Relaxed structures: AgSbSe3

In AgSbSe3, a fraction x of the Se atoms was replaced by S. Every composition used one cell of 10 atoms with 6 of these sites, and the atoms and the lattice relaxed.

AgSbSe3 (C2/m), relaxed in PBEsol (VASP):
{"group": "C2/m", "cell": {"a": 14.605, "b": 3.915, "c": 9.947, "beta": 111.69}, "sites": [["Ag", "4i", 0.1326, 0, 0.4003], ["Sb", "4i", 0.1992, 0.5, 0.82], ["Se", "4i", 0.0114, 0.5, 0.3895], ["Se", "4i", 0.1261, 0, 0.9528], ["Se", "4i", 0.2305, 0.5, 0.326]]}

AgSbSe3 (C2/m), relaxed in AM05 (SIESTA):
{"group": "C2/m", "cell": {"a": 14.935, "b": 3.946, "c": 9.983, "beta": 110.97}, "sites": [["Ag", "4i", 0.1321, 0, 0.4037], ["Sb", "4i", 0.1982, 0.5, 0.8187], ["Se", "4i", 0.0098, 0.5, 0.3866], ["Se", "4i", 0.1286, 0, 0.9583], ["Se", "4i", 0.2329, 0.5, 0.3294]]}

Ag2Sb2Se5S (Cm), relaxed in PBEsol (VASP):
{"group": "Cm", "cell": {"a": 14.727, "b": 3.901, "c": 9.844, "beta": 111.76}, "sites": [["Ag", "2a", 0.1301, 0, 0.3991], ["Ag", "2a", 0.3653, 0.5, 0.5962], ["S", "2a", 0.1394, 0, 0.9557], ["Sb", "2a", 0.1994, 0.5, 0.8216], ["Sb", "2a", 0.2988, 0, 0.1775], ["Se", "2a", 0.0104, 0.5, 0.3916], ["Se", "2a", 0.2266, 0.5, 0.3228], ["Se", "2a", 0.2683, 0, 0.6739], ["Se", "2a", 0.3737, 0.5, 0.0468], ["Se", "2a", 0.4881, 0, 0.6146]]}

Ag2Sb2Se5S (Cm), relaxed in AM05 (SIESTA):
{"group": "Cm", "cell": {"a": 15.062, "b": 3.929, "c": 9.895, "beta": 111.04}, "sites": [["Ag", "2a", 0.1299, 0, 0.4033], ["Ag", "2a", 0.366, 0.5, 0.5928], ["S", "2a", 0.1413, 0, 0.9605], ["Sb", "2a", 0.1986, 0.5, 0.8205], ["Sb", "2a", 0.2995, 0, 0.1785], ["Se", "2a", 0.0087, 0.5, 0.3887], ["Se", "2a", 0.2293, 0.5, 0.3264], ["Se", "2a", 0.266, 0, 0.6707], ["Se", "2a", 0.3711, 0.5, 0.0413], ["Se", "2a", 0.4896, 0, 0.6173]]}

AgSbSeS2 (Cm), relaxed in PBEsol (VASP):
{"group": "Cm", "cell": {"a": 14.431, "b": 3.812, "c": 9.655, "beta": 111.82}, "sites": [["Ag", "2a", 0.1382, 0, 0.3998], ["Ag", "2a", 0.3743, 0.5, 0.5952], ["S", "2a", 0.1305, 0, 0.9561], ["S", "2a", 0.2304, 0.5, 0.3257], ["S", "2a", 0.3597, 0.5, 0.0473], ["S", "2a", 0.4886, 0, 0.6015], ["Sb", "2a", 0.1965, 0.5, 0.8224], ["Sb", "2a", 0.295, 0, 0.1815], ["Se", "2a", 0.0115, 0.5, 0.3896], ["Se", "2a", 0.2751, 0, 0.6809]]}

AgSbSeS2 (Cm), relaxed in AM05 (SIESTA):
{"group": "Cm", "cell": {"a": 14.686, "b": 3.841, "c": 9.722, "beta": 111.21}, "sites": [["Ag", "2a", 0.1397, 0, 0.4033], ["Ag", "2a", 0.3738, 0.5, 0.5862], ["S", "2a", 0.1316, 0, 0.9617], ["S", "2a", 0.2329, 0.5, 0.3299], ["S", "2a", 0.3579, 0.5, 0.0436], ["S", "2a", 0.4899, 0, 0.6038], ["Sb", "2a", 0.1946, 0.5, 0.821], ["Sb", "2a", 0.2956, 0, 0.1817], ["Se", "2a", 0.0112, 0.5, 0.3884], ["Se", "2a", 0.2729, 0, 0.6804]]}

Ag2Sb2SeS5 (Cm), relaxed in r2SCAN (VASP):
{"group": "Cm", "cell": {"a": 14.55, "b": 3.805, "c": 9.563, "beta": 109.38}, "sites": [["Ag", "2a", 0.1399, 0, 0.4047], ["Ag", "2a", 0.3694, 0.5, 0.606], ["S", "2a", 0.1366, 0, 0.9652], ["S", "2a", 0.236, 0.5, 0.3252], ["S", "2a", 0.2678, 0, 0.6774], ["S", "2a", 0.3582, 0.5, 0.0298], ["S", "2a", 0.4872, 0, 0.6052], ["Sb", "2a", 0.1986, 0.5, 0.8181], ["Sb", "2a", 0.2964, 0, 0.1757], ["Se", "2a", 0.0099, 0.5, 0.3926]]}

Ag2Sb2SeS5 (Cm), relaxed in PBEsol (VASP):
{"group": "Cm", "cell": {"a": 14.326, "b": 3.773, "c": 9.468, "beta": 110.21}, "sites": [["Ag", "2a", 0.1402, 0, 0.4056], ["Ag", "2a", 0.3698, 0.5, 0.6053], ["S", "2a", 0.1326, 0, 0.9581], ["S", "2a", 0.2335, 0.5, 0.3274], ["S", "2a", 0.271, 0, 0.6766], ["S", "2a", 0.3613, 0.5, 0.0354], ["S", "2a", 0.4864, 0, 0.6072], ["Sb", "2a", 0.1972, 0.5, 0.8153], ["Sb", "2a", 0.2969, 0, 0.1771], ["Se", "2a", 0.011, 0.5, 0.392]]}

Ag2Sb2SeS5 (Cm), relaxed in AM05 (SIESTA):
{"group": "Cm", "cell": {"a": 14.56, "b": 3.804, "c": 9.507, "beta": 109.3}, "sites": [["Ag", "2a", 0.1417, 0, 0.4098], ["Ag", "2a", 0.369, 0.5, 0.5998], ["S", "2a", 0.1339, 0, 0.9642], ["S", "2a", 0.2368, 0.5, 0.3314], ["S", "2a", 0.2683, 0, 0.6741], ["S", "2a", 0.3596, 0.5, 0.0295], ["S", "2a", 0.487, 0, 0.6095], ["Sb", "2a", 0.1952, 0.5, 0.8144], ["Sb", "2a", 0.2983, 0, 0.1773], ["Se", "2a", 0.0103, 0.5, 0.39]]}

AgSbS3 (C2/m), relaxed in r2SCAN (VASP):
{"group": "C2/m", "cell": {"a": 14.139, "b": 3.787, "c": 9.656, "beta": 111.28}, "sites": [["Ag", "4i", 0.1306, 0, 0.3979], ["S", "4i", 0.0101, 0.5, 0.4021], ["S", "4i", 0.1334, 0, 0.9556], ["S", "4i", 0.2297, 0.5, 0.3204], ["Sb", "4i", 0.2023, 0.5, 0.8197]]}

AgSbS3 (C2/m), relaxed in PBEsol (VASP):
{"group": "C2/m", "cell": {"a": 13.933, "b": 3.755, "c": 9.55, "beta": 111.68}, "sites": [["Ag", "4i", 0.1306, 0, 0.3997], ["S", "4i", 0.0113, 0.5, 0.4011], ["S", "4i", 0.1302, 0, 0.9513], ["S", "4i", 0.2277, 0.5, 0.3229], ["Sb", "4i", 0.2013, 0.5, 0.8181]]}

AgSbS3 (C2/m), relaxed in AM05 (SIESTA):
{"group": "C2/m", "cell": {"a": 14.145, "b": 3.785, "c": 9.61, "beta": 111.21}, "sites": [["Ag", "4i", 0.1317, 0, 0.4057], ["S", "4i", 0.0107, 0.5, 0.4], ["S", "4i", 0.1313, 0, 0.9547], ["S", "4i", 0.2297, 0.5, 0.3254], ["Sb", "4i", 0.2, 0.5, 0.8169]]}
